Crystal record: KAgCrO4 (I-4)

This crystal was built from LiAgMoO4 (I-4) by replacing Mo by Cr, then replacing Li by K.

How was it computed?
VASP relaxed the cell in HSE06, with PBE PAW potentials (O, K_sv, Cr_pv, Ag), a 520 eV cutoff, Gaussian smearing of 0.02 eV, 25% exact exchange screened at 0.2 1/Å, and energies, forces and stresses corrected to twice the k-points along each axis by r2SCAN's change. A copy was also relaxed with r2SCAN (VASP) and the machine-learned potential PET-MAD-S 1.6.

Computing times, on virtual CPUs of a shared AMD EPYC server
Method | k-points | One run
HSE06 (VASP) | 3×3×3 | 5.5 min on 8 CPUs
r2SCAN (VASP) | 7×7×7 | 6.1 min on 4 CPUs
SCAN0 (VASP) | 3×3×3 | 5.2 min on 6 CPUs
PET-MAD-S 1.6 | n/a | under 1 s on 1 CPU
One run is the wall time to compute the 7-atom cell from scratch, at fixed geometry with those k-points, plus any analysis of its bands, orbitals and charges, which differs between methods. Semilocal runs correct the energies, forces and stresses of HSE06 (VASP) and SCAN0 (VASP) for a coarse k-mesh, and a single run's time leaves them out.

The properties listed below are for a state with no moment on Cr. The HSE06 k-mesh is coarse, which can put its gap about 0.05 eV off.

What does the calculation predict?
Property | HSE06 | r2SCAN | PET-MAD-S 1.6
Band gap (eV) | 3.32 | 1.67 | n/a
Formation energy (eV/atom) | −1.371 | −1.556 | n/a
Volume per atom (Å³) | 20.85 | 19.96 | 19.73
Harmonic-mean electron mass (m_e) | 1.476 | 1.481 | n/a

In HSE06 the gap is indirect; the valence edge is mainly Ag d and O p. SCAN0 typically makes a semiconductor's gap 0.7 eV too wide. The hybrid SCAN0 in the program VASP disagrees on the band gap, giving 4.17 eV. mBJ in the program VASP has no result, as it failed a test of convergence.

What is known of its stability?
At 0 K, PET-MAD-S 1.6 finds almost no stiffness against one strain.

Where are the atoms?
{"space_group": "I-4 (No. 82)", "abc_angstrom": [5.876, 5.876, 8.451], "angles": [90, 90, 90], "sites": [["K", "2a", 0, 0, 0], ["O", "8g", 0.3123, 0.1303, 0.3605], ["Cr", "2d", 0.5, 0, 0.25], ["Ag", "2b", 0, 0, 0.5]]}